Magnetic moments of Sr3Mn8B6 (Fmmm)

The starting structure is that of Sr3Rh8B6 (Fmmm), with Rh replaced by Mn.

Method
VASP relaxed the atoms and the lattice in PBE, with PBE PAW potentials (B, Mn_pv, Sr_sv), a 520 eV cutoff, Gaussian smearing of 0.1 eV and 6×6×6 k-points along the computed cell's own vectors. The spins are collinear and spin–orbit coupling is left out, so no moment has an orbital part. An atom's moment is the part within a sphere round it, so the atoms' moments needn't add up to the cell's. In a test, such moments on V to Ni lay typically 0.2 to 0.4 μB from measured ordered moments. In a test, a search of spin orders like the one below ended with antiparallel spins for three in four known antiferromagnets, and with parallel ones for seven in eight ferromagnets.

Computing times, on virtual CPUs of a shared server
Method | k-points | Work | Runs | Total CPU time
PBE (VASP) | 6×6×6 | 1 cell of 17 atoms, relaxed | 4 | 18 h
A total includes any relaxation, mostly from another method's geometry, and further runs for band edges, spin states, other properties or references, whose cells and meshes can differ.

The PBE formation energy is against the pure elements, each relaxed by the same method, and has no fitted corrections. In a test on known compounds, such values lay typically 0.05 eV per atom from measured enthalpies, and over 0.18 in one case of ten. It doesn't show whether the crystal is stable against other compounds.

Structure
The crystal is orthorhombic, Fmmm (No. 69), with a = 5.407 Å, b = 9.779 Å, c = 16.994 Å. These and the sites are of the conventional cell, and the computed one has 17 atoms.

Element | Site | Position | Spin moment in PBE (μB)
B | 16m | 0, 0.1715, 0.1701 | −0.16
B | 8h | 0, 0.1632, 0 | −0.15
Mn | 16j | 1/4, 1/4, 0.0850 | 2.04
Mn | 8i | 0, 0, 0.0854 | 2.46
Mn | 8f | 1/4, 1/4, 1/4 | 1.91
Sr | 8i | 0, 0, 0.3137 | −0.01
Sr | 4b | 0, 0, 1/2 | −0.01

Results
Net spin moment of the 17-atom cell: PBE gives 16.32 μB
Formation energy: PBE gives −0.026 eV/atom
Volume: PBE gives 13.21 Å³ per atom

In PBE the state given has parallel spins, and no gap or one of under 0.1 eV. Its spins started with sizes of 4 μB on Mn. The crystal was first relaxed from a start with parallel spins, and two other patterns of signs were then tried at that geometry. The first state is the one given. The nearest other had antiparallel spins that cancel, and lay 133 meV per atom of Mn above it. An order that wasn't tried may lie lower. The relaxation kept the symmetry of the atoms and their starting spins. Any distortions of under 0.02 Å were then averaged out.